Relaxed structures: Li9NS3

In Li9NS3, one Li atom in 36 (8-fold site) was replaced by Co, Cd or Pb. All runs used one cell of 52 atoms, in which the atoms and the lattice relaxed.

Li9NS3 (Pm-3m), relaxed in r2SCAN:
{"group": "Pm-3m", "cell": {"a": 5.484}, "sites": [["Li", "1a", 0, 0, 0], ["Li", "8g", 0.2835, 0.2835, 0.2835], ["N", "1b", 0.5, 0.5, 0.5], ["S", "3d", 0, 0, 0.5]]}

Li9NS3 (Pm-3m), relaxed in HISS:
{"group": "Pm-3m", "cell": {"a": 5.461}, "sites": [["Li", "1a", 0, 0, 0], ["Li", "8g", 0.2842, 0.2842, 0.2842], ["N", "1b", 0.5, 0.5, 0.5], ["S", "3d", 0, 0, 0.5]]}

Co substituting for Li (8-fold site) in Li9NS3 (Pm-3m), 1 in 36, spin-polarized, relaxed in r2SCAN:
{"group": "R3m", "cell": {"a": 15.532, "c": 9.473}, "sites": [["Co", "3a", 0, 0, 0.3009], ["Li", "3a", 0, 0, 0.0131], ["Li", "3a", 0, 0, 0.7187], ["Li", "9b", 0.0012, 0.5006, 0.7151], ["Li", "9b", 0.0764, 0.1528, 0.4253], ["Li", "9b", 0.0939, 0.1878, 0.9045], ["Li", "9b", 0.1449, 0.0725, 0.5668], ["Li", "9b", 0.1675, 0.335, 0.6172], ["Li", "9b", 0.1694, 0.3388, 0.332], ["Li", "9b", 0.1875, 0.0937, 0.0968], ["Li", "18c", 0.0232, 0.2619, 0.7616], ["Li", "18c", 0.0954, 0.4067, 0.9056], ["N", "3a", 0, 0, 0.501], ["N", "9b", 0.1668, 0.3336, 0.8332], ["S", "9b", 0.0824, 0.1648, 0.1656], ["S", "9b", 0.167, 0.0835, 0.8306], ["S", "18c", 0.0829, 0.4159, 0.1669]]}

Co substituting for Li (8-fold site) in Li9NS3 (Pm-3m), 1 in 36, spin-polarized, relaxed in PBEsol:
{"group": "R3m", "cell": {"a": 15.444, "c": 9.407}, "sites": [["Co", "3a", 0, 0, 0.3013], ["Li", "3a", 0, 0, 0.0134], ["Li", "3a", 0, 0, 0.7186], ["Li", "9b", 0.0019, 0.5009, 0.7161], ["Li", "9b", 0.0769, 0.1539, 0.4231], ["Li", "9b", 0.0935, 0.187, 0.9048], ["Li", "9b", 0.1457, 0.0729, 0.5645], ["Li", "9b", 0.1676, 0.3351, 0.617], ["Li", "9b", 0.1697, 0.3394, 0.3328], ["Li", "9b", 0.1869, 0.0935, 0.0972], ["Li", "18c", 0.0229, 0.2619, 0.7619], ["Li", "18c", 0.0957, 0.4072, 0.9063], ["N", "3a", 0, 0, 0.4977], ["N", "9b", 0.1668, 0.3336, 0.8336], ["S", "9b", 0.0815, 0.1629, 0.1664], ["S", "9b", 0.1668, 0.0834, 0.8299], ["S", "18c", 0.0827, 0.4157, 0.1673]]}

Co substituting for Li (8-fold site) in Li9NS3 (Pm-3m), 1 in 36, spin-polarized, relaxed in HISS:
{"group": "R3m", "cell": {"a": 15.471, "c": 9.448}, "sites": [["Co", "3a", 0, 0, 0.2976], ["Li", "3a", 0, 0, 0.011], ["Li", "3a", 0, 0, 0.7183], ["Li", "9b", 0.0004, 0.5002, 0.7142], ["Li", "9b", 0.0755, 0.1511, 0.4278], ["Li", "9b", 0.0943, 0.1887, 0.9045], ["Li", "9b", 0.1442, 0.0721, 0.569], ["Li", "9b", 0.1674, 0.3348, 0.6176], ["Li", "9b", 0.1686, 0.3373, 0.3316], ["Li", "9b", 0.1882, 0.0941, 0.0964], ["Li", "18c", 0.0234, 0.2619, 0.7615], ["Li", "18c", 0.0952, 0.4061, 0.9049], ["N", "3a", 0, 0, 0.5025], ["N", "9b", 0.1668, 0.3337, 0.833], ["S", "9b", 0.0831, 0.1663, 0.1651], ["S", "9b", 0.167, 0.0835, 0.8314], ["S", "18c", 0.083, 0.4161, 0.1667]]}

Cd substituting for Li (8-fold site) in Li9NS3 (Pm-3m), 1 in 36, spin-polarized, relaxed in r2SCAN:
{"group": "R3m", "cell": {"a": 15.76, "c": 9.511}, "sites": [["Cd", "3a", 0, 0, 0.2628], ["Li", "3a", 0, 0, 0.7104], ["Li", "3a", 0, 0, 0.9659], ["Li", "9b", 0.0762, 0.1525, 0.4307], ["Li", "9b", 0.0981, 0.1962, 0.9153], ["Li", "9b", 0.1461, 0.0731, 0.5706], ["Li", "9b", 0.1667, 0.3334, 0.3345], ["Li", "9b", 0.1693, 0.3385, 0.6189], ["Li", "9b", 0.1733, 0.3465, 0.0488], ["Li", "9b", 0.1855, 0.0927, 0.1011], ["Li", "18c", 0.024, 0.2596, 0.7596], ["Li", "18c", 0.0885, 0.4022, 0.9029], ["N", "3a", 0, 0, 0.5008], ["N", "9b", 0.1681, 0.3362, 0.8338], ["S", "9b", 0.0959, 0.1919, 0.1702], ["S", "9b", 0.1632, 0.0816, 0.8348], ["S", "18c", 0.0039, 0.2511, 0.5014]]}

Cd substituting for Li (8-fold site) in Li9NS3 (Pm-3m), 1 in 36, spin-polarized, relaxed in PBEsol:
{"group": "R3m", "cell": {"a": 15.662, "c": 9.471}, "sites": [["Cd", "3a", 0, 0, 0.2657], ["Li", "3a", 0, 0, 0.7129], ["Li", "3a", 0, 0, 0.9698], ["Li", "9b", 0.0763, 0.1526, 0.4309], ["Li", "9b", 0.0978, 0.1956, 0.9145], ["Li", "9b", 0.1462, 0.0731, 0.5717], ["Li", "9b", 0.1667, 0.3334, 0.334], ["Li", "9b", 0.1694, 0.3389, 0.6181], ["Li", "9b", 0.1734, 0.3468, 0.0488], ["Li", "9b", 0.1851, 0.0925, 0.1019], ["Li", "18c", 0.0235, 0.2592, 0.759], ["Li", "18c", 0.0883, 0.4022, 0.9027], ["N", "3a", 0, 0, 0.5034], ["N", "9b", 0.168, 0.3361, 0.8334], ["S", "9b", 0.0953, 0.1906, 0.1692], ["S", "9b", 0.1632, 0.0816, 0.8353], ["S", "18c", 0.0038, 0.2512, 0.5008]]}

Cd substituting for Li (8-fold site) in Li9NS3 (Pm-3m), 1 in 36, spin-polarized, relaxed in HISS:
{"group": "R3m", "cell": {"a": 15.694, "c": 9.466}, "sites": [["Cd", "3a", 0, 0, 0.2615], ["Li", "3a", 0, 0, 0.7083], ["Li", "3a", 0, 0, 0.9638], ["Li", "9b", 0.0763, 0.1526, 0.4318], ["Li", "9b", 0.0983, 0.1966, 0.9156], ["Li", "9b", 0.1458, 0.0729, 0.5696], ["Li", "9b", 0.167, 0.334, 0.335], ["Li", "9b", 0.1691, 0.3383, 0.6196], ["Li", "9b", 0.1731, 0.3463, 0.0484], ["Li", "9b", 0.1862, 0.0931, 0.1004], ["Li", "18c", 0.0245, 0.2599, 0.7601], ["Li", "18c", 0.0888, 0.4022, 0.903], ["N", "3a", 0, 0, 0.498], ["N", "9b", 0.1681, 0.3362, 0.834], ["S", "9b", 0.0962, 0.1924, 0.1712], ["S", "9b", 0.1634, 0.0817, 0.8343], ["S", "18c", 0.004, 0.2511, 0.5018]]}

Pb substituting for Li (8-fold site) in Li9NS3 (Pm-3m), 1 in 36, spin-polarized, relaxed in r2SCAN:
{"group": "R3m", "cell": {"a": 15.837, "c": 9.635}, "sites": [["Li", "3a", 0, 0, 0.728], ["Li", "3a", 0, 0, 0.9804], ["Li", "9b", 0.0814, 0.1627, 0.4433], ["Li", "9b", 0.0987, 0.1974, 0.9101], ["Li", "9b", 0.144, 0.072, 0.5798], ["Li", "9b", 0.1681, 0.3362, 0.3211], ["Li", "9b", 0.1694, 0.3387, 0.6163], ["Li", "9b", 0.1741, 0.3482, 0.0424], ["Li", "9b", 0.1888, 0.0944, 0.0984], ["Li", "18c", 0.0244, 0.2608, 0.7587], ["Li", "18c", 0.0899, 0.4039, 0.8997], ["N", "3a", 0, 0, 0.5263], ["N", "9b", 0.1683, 0.3366, 0.8299], ["Pb", "3a", 0, 0, 0.2925], ["S", "9b", 0.0971, 0.1942, 0.1581], ["S", "9b", 0.1639, 0.082, 0.8375], ["S", "18c", 0.0027, 0.2509, 0.5019]]}

Pb substituting for Li (8-fold site) in Li9NS3 (Pm-3m), 1 in 36, spin-polarized, relaxed in PBEsol:
{"group": "R3m", "cell": {"a": 15.747, "c": 9.553}, "sites": [["Li", "3a", 0, 0, 0.7247], ["Li", "3a", 0, 0, 0.9778], ["Li", "9b", 0.0809, 0.1617, 0.4414], ["Li", "9b", 0.0985, 0.197, 0.9111], ["Li", "9b", 0.145, 0.0725, 0.5771], ["Li", "9b", 0.1682, 0.3364, 0.3253], ["Li", "9b", 0.1692, 0.3384, 0.6161], ["Li", "9b", 0.1745, 0.349, 0.044], ["Li", "9b", 0.1888, 0.0944, 0.0988], ["Li", "18c", 0.0241, 0.2603, 0.7587], ["Li", "18c", 0.0892, 0.4032, 0.9009], ["N", "3a", 0, 0, 0.5207], ["N", "9b", 0.1681, 0.3362, 0.8304], ["Pb", "3a", 0, 0, 0.2848], ["S", "9b", 0.0972, 0.1944, 0.1607], ["S", "9b", 0.1636, 0.0818, 0.837], ["S", "18c", 0.0029, 0.2512, 0.5015]]}

Pb substituting for Li (8-fold site) in Li9NS3 (Pm-3m), 1 in 36, spin-polarized, relaxed in HISS:
{"group": "R3m", "cell": {"a": 15.784, "c": 9.583}, "sites": [["Li", "3a", 0, 0, 0.725], ["Li", "3a", 0, 0, 0.9768], ["Li", "9b", 0.0817, 0.1634, 0.444], ["Li", "9b", 0.0992, 0.1984, 0.9111], ["Li", "9b", 0.1439, 0.0719, 0.5782], ["Li", "9b", 0.1684, 0.3368, 0.3212], ["Li", "9b", 0.1694, 0.3388, 0.617], ["Li", "9b", 0.1744, 0.3487, 0.0422], ["Li", "9b", 0.1895, 0.0947, 0.0986], ["Li", "18c", 0.025, 0.261, 0.7592], ["Li", "18c", 0.09, 0.4036, 0.8998], ["N", "3a", 0, 0, 0.5217], ["N", "9b", 0.1683, 0.3366, 0.83], ["Pb", "3a", 0, 0, 0.291], ["S", "9b", 0.0976, 0.1951, 0.1595], ["S", "9b", 0.1635, 0.0818, 0.8373], ["S", "18c", 0.0028, 0.251, 0.5024]]}
